Relaxed structures: HfRhCoIn

In HfRhCoIn, one Co atom in 8 was replaced by Fe, Ni or Cu. All runs used one cell of 32 atoms, in which the atoms and the lattice relaxed.

HfRhCoIn (I-4m2), spin-polarized, relaxed in r2SCAN:
{"group": "I-4m2", "cell": {"a": 4.502, "c": 6.355}, "sites": [["Co", "2d", 0, 0.5, 0.75], ["Hf", "2a", 0, 0, 0], ["In", "2b", 0, 0, 0.5], ["Rh", "2c", 0, 0.5, 0.25]]}

Fe substituting for Co in HfRhCoIn (I-4m2), 1 in 8, spin-polarized, relaxed in r2SCAN:
{"group": "I-4m2", "cell": {"a": 9.005, "c": 12.715}, "sites": [["Co", "2a", 0, 0, 0], ["Co", "4f", 0, 0.5, 0], ["Co", "8h", 0.2498, 0.2502, 0.25], ["Fe", "2b", 0, 0, 0.5], ["Hf", "8i", 0, 0.2495, 0.6249], ["Hf", "8i", 0, 0.2497, 0.1248], ["In", "8i", 0, 0.2497, 0.3751], ["In", "8i", 0, 0.2502, 0.8749], ["Rh", "2c", 0, 0.5, 0.25], ["Rh", "2d", 0, 0.5, 0.75], ["Rh", "4e", 0, 0, 0.2495], ["Rh", "8g", 0.2497, 0.2497, 0]]}

Fe substituting for Co in HfRhCoIn (I-4m2), 1 in 8, spin-polarized, relaxed in PBEsol:
{"group": "I-4m2", "cell": {"a": 8.917, "c": 12.586}, "sites": [["Co", "2a", 0, 0, 0], ["Co", "4f", 0, 0.5, 0.0001], ["Co", "8h", 0.2499, 0.2501, 0.25], ["Fe", "2b", 0, 0, 0.5], ["Hf", "8i", 0, 0.2492, 0.6247], ["Hf", "8i", 0, 0.2499, 0.1249], ["In", "8i", 0, 0.2497, 0.3751], ["In", "8i", 0, 0.2502, 0.875], ["Rh", "2c", 0, 0.5, 0.25], ["Rh", "2d", 0, 0.5, 0.75], ["Rh", "4e", 0, 0, 0.2498], ["Rh", "8g", 0.2499, 0.2499, 0]]}

Ni substituting for Co in HfRhCoIn (I-4m2), 1 in 8, spin-polarized, relaxed in r2SCAN:
{"group": "I-4m2", "cell": {"a": 9.004, "c": 12.72}, "sites": [["Co", "2a", 0, 0, 0], ["Co", "4f", 0, 0.5, 0.5003], ["Co", "8h", 0.25, 0.25, 0.25], ["Hf", "8i", 0, 0.2505, 0.1252], ["Hf", "8i", 0, 0.2505, 0.6253], ["In", "8i", 0, 0.2501, 0.8748], ["In", "8i", 0, 0.2506, 0.3747], ["Ni", "2b", 0, 0, 0.5], ["Rh", "2c", 0, 0.5, 0.25], ["Rh", "2d", 0, 0.5, 0.75], ["Rh", "4e", 0, 0, 0.2503], ["Rh", "8g", 0.2496, 0.2496, 0.5]]}

Cu substituting for Co in HfRhCoIn (I-4m2), 1 in 8, spin-polarized, relaxed in r2SCAN:
{"group": "I-4m2", "cell": {"a": 9.011, "c": 12.732}, "sites": [["Co", "2a", 0, 0, 0], ["Co", "4f", 0, 0.5, 0.5], ["Co", "8h", 0.25, 0.25, 0.25], ["Cu", "2b", 0, 0, 0.5], ["Hf", "8i", 0, 0.2498, 0.1249], ["Hf", "8i", 0, 0.2519, 0.6261], ["In", "8i", 0, 0.2494, 0.8753], ["In", "8i", 0, 0.2502, 0.3748], ["Rh", "2c", 0, 0.5, 0.25], ["Rh", "2d", 0, 0.5, 0.75], ["Rh", "4e", 0, 0, 0.2493], ["Rh", "8g", 0.2495, 0.2495, 0]]}

Cu substituting for Co in HfRhCoIn (I-4m2), 1 in 8, spin-polarized, relaxed in PBEsol:
{"group": "I-4m2", "cell": {"a": 8.929, "c": 12.615}, "sites": [["Co", "2a", 0, 0, 0], ["Co", "4f", 0, 0.5, 0.0002], ["Co", "8h", 0.2498, 0.2502, 0.25], ["Cu", "2b", 0, 0, 0.5], ["Hf", "8i", 0, 0.2491, 0.1247], ["Hf", "8i", 0, 0.2526, 0.6264], ["In", "8i", 0, 0.2489, 0.8755], ["In", "8i", 0, 0.2502, 0.3749], ["Rh", "2c", 0, 0.5, 0.25], ["Rh", "2d", 0, 0.5, 0.75], ["Rh", "4e", 0, 0, 0.2493], ["Rh", "8g", 0.2492, 0.2492, 0]]}
